Computed properties of Pd3PtAl8 (Pm-3m)

Pd3PtAl8 was built from PdAl2 (Fm-3m) by replacing 25% of the Pd by Pt in an ordered pattern.

r2SCAN: meta-GGA DFT (VASP), gave the structure
PET-OMAD-S: machine-learned potential, relaxed for itself

Computing times, on virtual CPUs of a shared Intel Xeon server
Method | k-points | One run
r2SCAN (VASP) | 5×5×5 | 1.7 min on 1 CPU
SCAN+rVV10 (VASP) | 5×5×5 | 2.1 min on 1 CPU
HSE06 (VASP) | 6×6×6 | 7.4 min on 16 CPUs
PET-OMAD-S | n/a | under 1 s on 1 CPU
One run is the wall time to compute the 12-atom cell from scratch, at fixed geometry with those k-points, plus any analysis of its bands, orbitals and charges, which differs between methods. HSE06 (VASP) takes its exact exchange from every second k-point along each axis.

r2SCAN: This metal's phonons change too much with the k-mesh or smearing to give. The thermal expansion is from quasi-harmonic theory to first order, for the perfect crystal. Against 74 measured crystals, r2SCAN's mean coefficient was typically 10% off, and one time in ten 30% or more. PBEsol's was no worse, at 9% and 21%. The phonons were computed in supercells, with k-meshes of their own and a smearing of 0.3 eV. The learned potential's expansion is only a rough guide: typically 10% off PBEsol's, and at times a third or more. A metal's electrons add a small part, which the learned potential leaves out. The heat capacity is that of harmonic phonons and any free electrons at the static lattice, with the work of expansion. Against 65 measured crystals, the heat capacity in r2SCAN or PBEsol was typically 1.5% off, and one time in ten 5% or more.

Property | Method and value
Formation energy (eV/atom) | r2SCAN gives −0.732, PET-OMAD-S gives −0.663
Volume per atom (Å³) | r2SCAN gives 17.10, PET-OMAD-S gives 17.04
Mean linear thermal expansion coefficient at 300 K (10⁻⁶/K) | r2SCAN gives 9.00, PET-OMAD-S gives 7.01
Heat capacity at constant pressure at 300 K (J/(K·mol of atoms)) | r2SCAN gives 23.3, PET-OMAD-S gives 22.9

It has no band gap in r2SCAN. It has none in HSE06 either.

At 0 K, r2SCAN finds no imaginary vibration at the zone centre.

The crystal is cubic (Pm-3m). Its primitive cell in POSCAR format:
Pd3PtAl8
1.0
0 5.898 0
0 0 5.898
5.898 0 0
Al Pt Pd
8 1 3
Direct
0.2496 0.2496 0.2496
0.2496 0.7504 0.7504
0.7504 0.2496 0.7504
0.7504 0.7504 0.2496
0.7504 0.7504 0.7504
0.7504 0.2496 0.2496
0.2496 0.7504 0.2496
0.2496 0.2496 0.7504
0 0 0
0 0.5 0.5
0.5 0 0.5
0.5 0.5 0